Relaxed structures: AlB7N6P2

In AlB7N6P2, every P atom was replaced by As or Sb. Each began in the structure of AlB7N6P2, and the atoms and the lattice relaxed within its symmetry.

AlB7N6As2 (Pm), held on the lattice of AlB7N6P2, relaxed in PBE+D3(BJ) (VASP):
{"group": "Pm", "cell": {"a": 4.332, "b": 2.565, "c": 16.95, "beta": 94.42}, "sites": [["Al", "1a", 0.2529, 0, 0.3393], ["As", "1b", 0.2895, 0.5, 0.4847], ["As", "1b", 0.7349, 0.5, 0.2796], ["B", "1a", 0.1191, 0, 0.9543], ["B", "1a", 0.1194, 0, 0.5762], ["B", "1a", 0.7345, 0, 0.7678], ["B", "1b", 0.214, 0.5, 0.136], ["B", "1b", 0.2338, 0.5, 0.7673], ["B", "1b", 0.6192, 0.5, 0.9544], ["B", "1b", 0.6447, 0.5, 0.5746], ["N", "1a", 0.2053, 0, 0.1318], ["N", "1a", 0.399, 0, 0.7667], ["N", "1a", 0.7842, 0, 0.9545], ["N", "1a", 0.7996, 0, 0.5909], ["N", "1b", 0.2841, 0.5, 0.9537], ["N", "1b", 0.8993, 0.5, 0.768]]}
